Orthorhombic SnGe4S5 from first principles

SnGe4S5 was derived from SnGe4Se5 (Immm; itself made from GeSe by substitution) by replacing Se by S.

How was it computed?
r2SCAN: meta-GGA DFT (VASP), gave the structure
PBEsol: plane-wave DFT (GPAW), relaxed for itself
PET-MAD-S 1.6: machine-learned potential, relaxed for itself
SOGGA: plane-wave DFT (VASP), relaxed for itself

Computing times, on virtual CPUs of a shared Intel Xeon server
Method | k-points | One run
r2SCAN (VASP) | 7×7×7 | not given
r2SCAN (GPAW) | 7×7×7 | 16 min on 8 CPUs
PBEsol (GPAW) | 7×7×7 | 11 min on 8 CPUs
SOGGA (VASP) | 7×7×7 | not given
LAK (VASP) | 7×7×7 | not given
HSE06 (VASP) | 4×4×4 | not given
PET-MAD-S 1.6 | n/a | under 1 s on 1 CPU
One run is the wall time to compute the 10-atom cell from scratch, at fixed geometry with those k-points, plus any analysis of its bands, orbitals and charges, which differs between methods. Semilocal runs correct the energies, forces and stresses of HSE06 (VASP) for a coarse k-mesh, and a single run's time leaves them out.

A machine-learned potential finds that this structure, once disturbed, distorts and gains at least 28 meV per atom. The formation energy's elemental references include the S8 molecule. SOGGA is a GGA for solids, which keeps the gradient expansion to second order.

What does the calculation predict?
Property | r2SCAN | PBEsol | PET-MAD-S 1.6 | SOGGA
Formation energy (eV/atom) | −0.183 | −0.317 | −0.210 | −0.303
Volume per atom (Å³) | 20.64 | 19.93 | 20.94 | 19.57

It has no band gap in r2SCAN. It has none in HSE06 either.

What is known of its stability?
At 0 K, PET-MAD-S 1.6 finds it unstable, with imaginary vibration at the zone centre (down to 153i cm⁻¹).

Where are the atoms?
Orthorhombic, Immm (No. 71), with a = 3.860 Å, b = 5.489 Å, c = 19.481 Å
Ge 4i (0, 0, 0.3963), 4i (0, 0, 0.2007)
S 2d (0, 1/2, 0), 4j (1/2, 0, 0.1085), 4j (0, 1/2, 0.1970)
Sn 2a (0, 0, 0)

Sn has 6 S at 2.74 to 2.86 Å; Ge has 6 S at 2.64 to 2.79 Å.